Relaxed structures: CsNa2P

In CsNa2P, one Cs atom in 8 was replaced by Rb or Sr. All runs used one cell of 32 atoms, in which the atoms and the lattice relaxed.

CsNa2P (Pmmn), relaxed in r2SCAN+SOC:
{"group": "Pmmn", "origin": 2, "cell": {"a": 4.971, "b": 6.981, "c": 7.365}, "sites": [["Cs", "2a", 0.25, 0.25, 0.9278], ["Na", "4e", 0.25, 0.0378, 0.3973], ["P", "2b", 0.25, 0.75, 0.6836]]}

Rb substituting for Cs in CsNa2P (Pmmn), 1 in 8, relaxed in r2SCAN:
{"group": "Fmm2", "cell": {"a": 13.9, "b": 19.875, "c": 14.7}, "sites": [["Cs", "4a", 0, 0, 0.5358], ["Cs", "8c", 0, 0.2499, 0.0366], ["Cs", "16e", 0.2498, 0.1252, 0.4639], ["Na", "8d", 0.1059, 0, 0.3006], ["Na", "8d", 0.1069, 0, 0.8022], ["Na", "16e", 0.1065, 0.2499, 0.3022], ["Na", "16e", 0.1421, 0.1249, 0.1973], ["Na", "16e", 0.1446, 0.1249, 0.6992], ["P", "8b", 0.25, 0.25, 0.1586], ["P", "8c", 0, 0.1243, 0.8436], ["P", "8c", 0, 0.1252, 0.3426], ["P", "8d", 0.2484, 0, 0.1565], ["Rb", "4a", 0, 0, 0.0324]]}

Rb substituting for Cs in CsNa2P (Pmmn), 1 in 8, relaxed in PBEsol:
{"group": "Fmm2", "cell": {"a": 13.557, "b": 19.792, "c": 14.707}, "sites": [["Cs", "4a", 0, 0, 0.5338], ["Cs", "8c", 0, 0.2499, 0.0341], ["Cs", "16e", 0.2499, 0.1252, 0.4661], ["Na", "8d", 0.1088, 0, 0.3021], ["Na", "8d", 0.1096, 0, 0.8035], ["Na", "16e", 0.1093, 0.2499, 0.3031], ["Na", "16e", 0.1394, 0.1249, 0.1963], ["Na", "16e", 0.1418, 0.1249, 0.698], ["P", "8b", 0.25, 0.25, 0.1539], ["P", "8c", 0, 0.1244, 0.8477], ["P", "8c", 0, 0.1251, 0.3472], ["P", "8d", 0.2483, 0, 0.1521], ["Rb", "4a", 0, 0, 0.0312]]}

Rb substituting for Cs in CsNa2P (Pmmn), 1 in 8, relaxed in r2SCAN+SOC:
{"group": "Fmm2", "cell": {"a": 13.901, "b": 19.875, "c": 14.695}, "sites": [["Cs", "4a", 0, 0, 0.5359], ["Cs", "8c", 0, 0.2499, 0.0366], ["Cs", "16e", 0.2498, 0.1252, 0.4639], ["Na", "8d", 0.1059, 0, 0.3006], ["Na", "8d", 0.1069, 0, 0.8022], ["Na", "16e", 0.1065, 0.2499, 0.3022], ["Na", "16e", 0.1421, 0.1249, 0.1973], ["Na", "16e", 0.1446, 0.1249, 0.6992], ["P", "8b", 0.25, 0.25, 0.1586], ["P", "8c", 0, 0.1243, 0.8436], ["P", "8c", 0, 0.1251, 0.3426], ["P", "8d", 0.2484, 0, 0.1565], ["Rb", "4a", 0, 0, 0.0324]]}

Sr substituting for Cs in CsNa2P (Pmmn), 1 in 8, relaxed in r2SCAN:
{"group": "Fmm2", "cell": {"a": 13.598, "b": 19.842, "c": 14.914}, "sites": [["Cs", "4a", 0, 0, 0.5289], ["Cs", "8c", 0, 0.2494, 0.0399], ["Cs", "16e", 0.245, 0.1287, 0.4672], ["Na", "8d", 0.1059, 0, 0.297], ["Na", "8d", 0.1146, 0, 0.7951], ["Na", "16e", 0.1081, 0.2495, 0.8069], ["Na", "16e", 0.134, 0.1259, 0.1943], ["Na", "16e", 0.1462, 0.1249, 0.7], ["P", "8b", 0.25, 0.25, 0.164], ["P", "8c", 0, 0.1157, 0.8575], ["P", "8c", 0, 0.1264, 0.3461], ["P", "8d", 0.2361, 0, 0.144], ["Sr", "4a", 0, 0, 0.0103]]}

Sr substituting for Cs in CsNa2P (Pmmn), 1 in 8, relaxed in PBEsol:
{"group": "Fmm2", "cell": {"a": 13.255, "b": 19.77, "c": 14.875}, "sites": [["Cs", "4a", 0, 0, 0.5276], ["Cs", "8c", 0, 0.2497, 0.0366], ["Cs", "16e", 0.2462, 0.1289, 0.4688], ["Na", "8d", 0.1088, 0, 0.2992], ["Na", "8d", 0.1178, 0, 0.7984], ["Na", "16e", 0.1109, 0.2494, 0.8073], ["Na", "16e", 0.1314, 0.1262, 0.194], ["Na", "16e", 0.1436, 0.1246, 0.6983], ["P", "8b", 0.25, 0.25, 0.1588], ["P", "8c", 0, 0.1157, 0.8607], ["P", "8c", 0, 0.1263, 0.3507], ["P", "8d", 0.2313, 0, 0.1382], ["Sr", "4a", 0, 0, 0.0137]]}

Sr substituting for Cs in CsNa2P (Pmmn), 1 in 8, relaxed in r2SCAN+SOC:
{"group": "Fmm2", "cell": {"a": 13.588, "b": 19.844, "c": 14.921}, "sites": [["Cs", "4a", 0, 0, 0.5288], ["Cs", "8c", 0, 0.2494, 0.0397], ["Cs", "16e", 0.2451, 0.1287, 0.4673], ["Na", "8d", 0.106, 0, 0.2971], ["Na", "8d", 0.1147, 0, 0.7951], ["Na", "16e", 0.1083, 0.2495, 0.8069], ["Na", "16e", 0.1339, 0.1259, 0.1944], ["Na", "16e", 0.1462, 0.1249, 0.7001], ["P", "8b", 0.25, 0.25, 0.1639], ["P", "8c", 0, 0.1157, 0.8574], ["P", "8c", 0, 0.1264, 0.3462], ["P", "8d", 0.2361, 0, 0.1439], ["Sr", "4a", 0, 0, 0.0101]]}
